Magnetic moments of MnPtGe (P-62m)

The starting structure is that of MnRhGe (Ima2), with Rh replaced by Pt.

VASP relaxed the atoms and the lattice in PBE, with PBE PAW potentials (Mn_pv, Ge_d, Pt), a 520 eV cutoff, Gaussian smearing of 0.1 eV and 5×5×5 k-points along the computed cell's own vectors. The spins are collinear and spin–orbit coupling is left out, so no moment has an orbital part. An atom's moment is the part within a sphere round it, so the atoms' moments needn't add up to the cell's. In a test, such moments on V to Ni lay typically 0.2 to 0.4 μB from measured ordered moments. In a test, a search of spin orders like the one below ended with antiparallel spins for three in four known antiferromagnets, and with parallel ones for seven in eight ferromagnets.

Computing times, on virtual CPUs of a shared Intel Xeon server
Method | k-points | Work | Runs | Total CPU time
PBE (VASP) | 5×5×5 | 1 cell of 18 atoms, relaxed | 6 | 5.3 h
A total includes any relaxation, mostly from another method's geometry, and further runs for band edges, spin states, other properties or references, whose cells and meshes can differ.

The PBE formation energy is against the pure elements, each relaxed by the same method, and has no fitted corrections. In a test on known compounds, such values lay typically 0.05 eV per atom from measured enthalpies, and over 0.18 in one case of ten. It doesn't show whether the crystal is stable against other compounds.

The crystal is hexagonal, P-62m (No. 189), with a = 6.611 Å, c = 3.685 Å. These and the sites are of the conventional cell, and the computed one has 18 atoms.

Element | Site | Position | Spin moment in PBE (μB)
Mn | 3g | 0, 0.5925, 1/2 | 3.45
Ge | 1b | 0, 0, 1/2 | −0.08
Ge | 2c | 1/3, 2/3, 0 | −0.14
Pt | 3f | 0, 0.2658, 0 | −0.07

Property | Method and value
Net spin moment of the 18-atom cell | PBE gives 19.95 μB
Formation energy | PBE gives −0.287 eV/atom
Volume | PBE gives 15.50 Å³ per atom

In PBE the state given has parallel spins, and no gap or one of under 0.1 eV. Its spins started with sizes of 4 μB on Mn. The crystal was first relaxed from a start with parallel spins, and two other patterns of signs were then tried at that geometry. The first state is the one given. The nearest other had antiparallel spins that don't cancel, with a net moment of 13.45 μB for this cell, and lay 77 meV per atom of Mn above it. An order that wasn't tried may lie lower. The relaxation kept the symmetry of the atoms and their starting spins. Any distortions of under 0.02 Å were then averaged out. The crystal started in the space group Ima2 and ended in P-62m.